FePt2Ni2 (R-3m)

The starting structure is that of Ni (Fm-3m), with 1/5 of the Ni replaced by Fe and 2/5 of the Ni replaced by Pt in one ordered arrangement.

Method
PBEsol: plane-wave DFT, gave the structure
MACE-MPA-0: machine-learned potential, relaxed for itself

Computing times, on virtual CPUs of a shared Intel Xeon (Granite Rapids) server
Method | k-points | One run
PBEsol | 15×15×15 | 40 s on 16 CPUs
MACE-MPA-0 | n/a | under 1 s on 1 CPU
One run is the wall time to compute the 5-atom cell from scratch, at fixed geometry with those k-points, plus any analysis of its bands, orbitals and charges, which differs between methods.

The density of states is a broadened average over interpolated bands, and can be 20% or more from the value at the Fermi level itself. Bulk FePt2Ni2 was computed with parallel spins. At its relaxed geometry under PBEsol, the lower of two antiparallel starts ends within 15 meV per magnetic atom, so the true order is left open.

Properties
Property | Method and value
Formation energy (eV/atom) | PBEsol gives 0.010, MACE-MPA-0 gives −0.049
Spin moment per atom (μB) | PBEsol gives 0.88
Volume per atom (Å³) | PBEsol gives 12.77, MACE-MPA-0 gives 13.41
Bulk modulus (GPa) | MACE-MPA-0 gives 216
Density of states at E_F (states/eV per atom) | PBEsol gives 1.13

It has no band gap in PBEsol, and the states at the Fermi level are mainly Ni d and Pt d.

Stability
At 0 K, MACE-MPA-0 finds no imaginary vibration in a supercell of 80 atoms.

Structure
The crystal is trigonal (R-3m). Its primitive cell in POSCAR format:
FePt2Ni2
1.0
1.3222 2.2901 0
-1.3222 2.2901 0
0 -1.5268 10.5431
Fe Ni Pt
1 2 2
Direct
0.5 0.5 0.5
0.8935 0.8935 0.6804
0.1065 0.1065 0.3196
0.2947 0.2947 0.8841
0.7053 0.7053 0.1159